MgTi2Ga (I-4m2)

MgTi2Ga was modelled from In3Ga (I4/mmm) by replacing 33.3% of the In by Mg in an ordered pattern, then replacing In by Ti.

Method
Structure relaxed by r2SCAN in the program VASP. Relaxed separately: PBEsol (VASP) and the machine-learned potential MACE-MPA-0.

Computing times, on virtual CPUs of a shared Intel Xeon server
Method | k-points | One run
r2SCAN (VASP) | 10×10×10 | not given
r2SCAN (GPAW) | 10×10×10 | 3.8 min on 4 CPUs
PBEsol (VASP) | 10×10×10 | not given
SCAN (VASP) | 10×10×10 | not given
MACE-MPA-0 | n/a | under 1 s on 1 CPU
One run is the wall time to compute the 4-atom cell from scratch, at fixed geometry with those k-points, plus any analysis of its bands, orbitals and charges, which differs between methods.

The Fermi velocity is from interpolated bands, which at times puts it 10 to 20% too low. The density of states is a broadened average over interpolated bands, and can be 20% or more from the value at the Fermi level itself.

Structure
The crystal is tetragonal, I-4m2 (No. 119), with a = 3.913 Å, c = 8.936 Å. Its sites are Ga 2a (0, 0, 0); Ti 2c (0, 1/2, 1/4), 2b (0, 0, 1/2); Mg 2d (1/2, 0, 1/4).

Properties
Property | r2SCAN | PBEsol | MACE-MPA-0
Formation energy (eV/atom) | −0.103 | −0.096 | −0.109
Volume per atom (Å³) | 17.10 | 16.64 | 17.48
Bulk modulus (GPa) | n/a | n/a | 94
Density of states at E_F (states/eV per atom) | 1.17 | 1.22 | n/a
Mean Fermi velocity (10⁵ m/s) | 1.8 | 1.9 | n/a

It has no band gap in r2SCAN, and the states at the Fermi level are mainly Ti d.

Stability
At 0 K, MACE-MPA-0 finds no imaginary vibration in a supercell of 64 atoms.